Relaxed structures: BaCa3S4

In BaCa3S4, every S atom was replaced by O or Te. Each began in the structure of BaCa3S4, and the atoms and the lattice relaxed within its symmetry.

BaCa3S4 (P4/mmm), relaxed in LDA (VASP):
{"group": "P4/mmm", "cell": {"a": 4.114, "c": 11.494}, "sites": [["Ba", "1a", 0, 0, 0], ["Ca", "1b", 0, 0, 0.5], ["Ca", "2h", 0.5, 0.5, 0.2597], ["S", "1c", 0.5, 0.5, 0], ["S", "1d", 0.5, 0.5, 0.5], ["S", "2g", 0, 0, 0.2634]]}

BaCa3S4 (P4/mmm), relaxed in CAM-B3LYP+SOC (our DFT code):
{"group": "P4/mmm", "cell": {"a": 4.225, "c": 11.807}, "sites": [["Ba", "1a", 0, 0, 0], ["Ca", "1b", 0, 0, 0.5], ["Ca", "2h", 0.5, 0.5, 0.2611], ["S", "1c", 0.5, 0.5, 0], ["S", "1d", 0.5, 0.5, 0.5], ["S", "2g", 0, 0, 0.2641]]}

BaCa3O4 (P4/mmm), unstable to distortion according to a learned potential, relaxed in PBEsol (our DFT code):
{"group": "P4/mmm", "cell": {"a": 3.554, "c": 9.945}, "sites": [["Ba", "1a", 0, 0, 0], ["Ca", "1b", 0, 0, 0.5], ["Ca", "2h", 0.5, 0.5, 0.2666], ["O", "1c", 0.5, 0.5, 0], ["O", "1d", 0.5, 0.5, 0.5], ["O", "2g", 0, 0, 0.2701]]}

BaCa3O4 (P4/mmm), unstable to distortion according to a learned potential, relaxed in r2SCAN (our DFT code):
{"group": "P4/mmm", "cell": {"a": 3.577, "c": 10.021}, "sites": [["Ba", "1a", 0, 0, 0], ["Ca", "1b", 0, 0, 0.5], ["Ca", "2h", 0.5, 0.5, 0.2669], ["O", "1c", 0.5, 0.5, 0], ["O", "1d", 0.5, 0.5, 0.5], ["O", "2g", 0, 0, 0.2706]]}

BaCa3O4 (P4/mmm), unstable to distortion according to a learned potential, relaxed in LDA (VASP):
{"group": "P4/mmm", "cell": {"a": 3.513, "c": 9.836}, "sites": [["Ba", "1a", 0, 0, 0], ["Ca", "1b", 0, 0, 0.5], ["Ca", "2h", 0.5, 0.5, 0.2663], ["O", "1c", 0.5, 0.5, 0], ["O", "1d", 0.5, 0.5, 0.5], ["O", "2g", 0, 0, 0.2702]]}

BaCa3O4 (P4/mmm), unstable to distortion according to a learned potential, relaxed in CAM-B3LYP+SOC (our DFT code):
{"group": "P4/mmm", "cell": {"a": 3.583, "c": 10.037}, "sites": [["Ba", "1a", 0, 0, 0], ["Ca", "1b", 0, 0, 0.5], ["Ca", "2h", 0.5, 0.5, 0.2676], ["O", "1c", 0.5, 0.5, 0], ["O", "1d", 0.5, 0.5, 0.5], ["O", "2g", 0, 0, 0.2709]]}

BaCa3Te4 (P4/mmm), relaxed in PBEsol (our DFT code):
{"group": "P4/mmm", "cell": {"a": 4.607, "c": 12.897}, "sites": [["Ba", "1a", 0, 0, 0], ["Ca", "1b", 0, 0, 0.5], ["Ca", "2h", 0.5, 0.5, 0.2563], ["Te", "1c", 0.5, 0.5, 0], ["Te", "1d", 0.5, 0.5, 0.5], ["Te", "2g", 0, 0, 0.2608]]}

BaCa3Te4 (P4/mmm), relaxed in LDA (VASP):
{"group": "P4/mmm", "cell": {"a": 4.556, "c": 12.752}, "sites": [["Ba", "1a", 0, 0, 0], ["Ca", "1b", 0, 0, 0.5], ["Ca", "2h", 0.5, 0.5, 0.2562], ["Te", "1c", 0.5, 0.5, 0], ["Te", "1d", 0.5, 0.5, 0.5], ["Te", "2g", 0, 0, 0.261]]}

BaCa3Te4 (P4/mmm), relaxed in CAM-B3LYP+SOC (our DFT code):
{"group": "P4/mmm", "cell": {"a": 4.699, "c": 13.146}, "sites": [["Ba", "1a", 0, 0, 0], ["Ca", "1b", 0, 0, 0.5], ["Ca", "2h", 0.5, 0.5, 0.258], ["Te", "1c", 0.5, 0.5, 0], ["Te", "1d", 0.5, 0.5, 0.5], ["Te", "2g", 0, 0, 0.2618]]}
